Relaxed structures: YPdZn4

In YPdZn4, one Y atom in 4 was replaced by Zr, Hf or Ta. All runs used one cell of 24 atoms, in which the atoms and the lattice relaxed.

YPdZn4 (F-43m), relaxed in r2SCAN+SOC:
{"group": "F-43m", "cell": {"a": 7.291}, "sites": [["Pd", "4d", 0.25, 0.25, 0.75], ["Y", "4a", 0, 0, 0], ["Zn", "16e", 0.124, 0.124, 0.376]]}

Zr substituting for Y in YPdZn4 (F-43m), 1 in 4, relaxed in r2SCAN:
{"group": "P-43m", "cell": {"a": 7.258}, "sites": [["Pd", "4e", 0.2617, 0.2617, 0.7383], ["Y", "3c", 0, 0.5, 0.5], ["Zn", "4e", 0.3749, 0.3749, 0.3749], ["Zn", "12i", 0.1191, 0.1191, 0.3664], ["Zr", "1a", 0, 0, 0]]}

Zr substituting for Y in YPdZn4 (F-43m), 1 in 4, relaxed in PBEsol:
{"group": "P-43m", "cell": {"a": 7.202}, "sites": [["Pd", "4e", 0.2592, 0.2592, 0.7408], ["Y", "3c", 0, 0.5, 0.5], ["Zn", "4e", 0.3749, 0.3749, 0.3749], ["Zn", "12i", 0.1196, 0.1196, 0.3671], ["Zr", "1a", 0, 0, 0]]}

Zr substituting for Y in YPdZn4 (F-43m), 1 in 4, relaxed in r2SCAN+SOC:
{"group": "P-43m", "cell": {"a": 7.257}, "sites": [["Pd", "4e", 0.2615, 0.2615, 0.7385], ["Y", "3c", 0, 0.5, 0.5], ["Zn", "4e", 0.3749, 0.3749, 0.3749], ["Zn", "12i", 0.1191, 0.1191, 0.3663], ["Zr", "1a", 0, 0, 0]]}

Zr substituting for Y in YPdZn4 (F-43m), 1 in 4, relaxed in HSE06:
{"group": "P-43m", "cell": {"a": 7.331}, "sites": [["Pd", "4e", 0.265, 0.265, 0.735], ["Y", "3c", 0, 0.5, 0.5], ["Zn", "4e", 0.3748, 0.3748, 0.3748], ["Zn", "12i", 0.1183, 0.1183, 0.3651], ["Zr", "1a", 0, 0, 0]]}

Hf substituting for Y in YPdZn4 (F-43m), 1 in 4, relaxed in r2SCAN (doubtful: the cells may differ in a second way, such as a distortion that only some of them made, so their differences needn't come from the stated change):
{"group": "P-43m", "cell": {"a": 7.275}, "sites": [["Hf", "1a", 0, 0, 0], ["Pd", "4e", 0.2255, 0.2255, 0.7745], ["Y", "3c", 0, 0.5, 0.5], ["Zn", "4e", 0.3759, 0.3759, 0.3759], ["Zn", "12i", 0.122, 0.122, 0.3708]]}

Hf substituting for Y in YPdZn4 (F-43m), 1 in 4, relaxed in PBEsol (doubtful: the cells may differ in a second way, such as a distortion that only some of them made, so their differences needn't come from the stated change):
{"group": "P-43m", "cell": {"a": 7.216}, "sites": [["Hf", "1a", 0, 0, 0], ["Pd", "4e", 0.2291, 0.2291, 0.7709], ["Y", "3c", 0, 0.5, 0.5], ["Zn", "4e", 0.3758, 0.3758, 0.3758], ["Zn", "12i", 0.122, 0.122, 0.3709]]}

Hf substituting for Y in YPdZn4 (F-43m), 1 in 4, relaxed in r2SCAN+SOC (doubtful: the cells may differ in a second way, such as a distortion that only some of them made, so their differences needn't come from the stated change):
{"group": "P-43m", "cell": {"a": 7.274}, "sites": [["Hf", "1a", 0, 0, 0], ["Pd", "4e", 0.2254, 0.2254, 0.7746], ["Y", "3c", 0, 0.5, 0.5], ["Zn", "4e", 0.3759, 0.3759, 0.3759], ["Zn", "12i", 0.122, 0.122, 0.3708]]}

Hf substituting for Y in YPdZn4 (F-43m), 1 in 4, relaxed in HSE06 (doubtful: the cells may differ in a second way, such as a distortion that only some of them made, so their differences needn't come from the stated change):
{"group": "P-43m", "cell": {"a": 7.359}, "sites": [["Hf", "1a", 0, 0, 0], ["Pd", "4e", 0.2208, 0.2208, 0.7792], ["Y", "3c", 0, 0.5, 0.5], ["Zn", "4e", 0.3758, 0.3758, 0.3758], ["Zn", "12i", 0.1222, 0.1222, 0.3714]]}

Ta substituting for Y in YPdZn4 (F-43m), 1 in 4, relaxed in r2SCAN:
{"group": "P-43m", "cell": {"a": 7.223}, "sites": [["Pd", "4e", 0.2623, 0.2623, 0.7377], ["Ta", "1a", 0, 0, 0], ["Y", "3c", 0, 0.5, 0.5], ["Zn", "4e", 0.3744, 0.3744, 0.3744], ["Zn", "12i", 0.1163, 0.1163, 0.36]]}

Ta substituting for Y in YPdZn4 (F-43m), 1 in 4, relaxed in PBEsol:
{"group": "P-43m", "cell": {"a": 7.171}, "sites": [["Pd", "4e", 0.2602, 0.2602, 0.7398], ["Ta", "1a", 0, 0, 0], ["Y", "3c", 0, 0.5, 0.5], ["Zn", "4e", 0.3744, 0.3744, 0.3744], ["Zn", "12i", 0.1169, 0.1169, 0.3612]]}

Ta substituting for Y in YPdZn4 (F-43m), 1 in 4, relaxed in r2SCAN+SOC:
{"group": "P-43m", "cell": {"a": 7.222}, "sites": [["Pd", "4e", 0.2619, 0.2619, 0.7381], ["Ta", "1a", 0, 0, 0], ["Y", "3c", 0, 0.5, 0.5], ["Zn", "4e", 0.3744, 0.3744, 0.3744], ["Zn", "12i", 0.1163, 0.1163, 0.3602]]}

Ta substituting for Y in YPdZn4 (F-43m), 1 in 4, relaxed in HSE06:
{"group": "P-43m", "cell": {"a": 7.292}, "sites": [["Pd", "4e", 0.2637, 0.2637, 0.7363], ["Ta", "1a", 0, 0, 0], ["Y", "3c", 0, 0.5, 0.5], ["Zn", "4e", 0.3746, 0.3746, 0.3746], ["Zn", "12i", 0.1158, 0.1158, 0.3589]]}
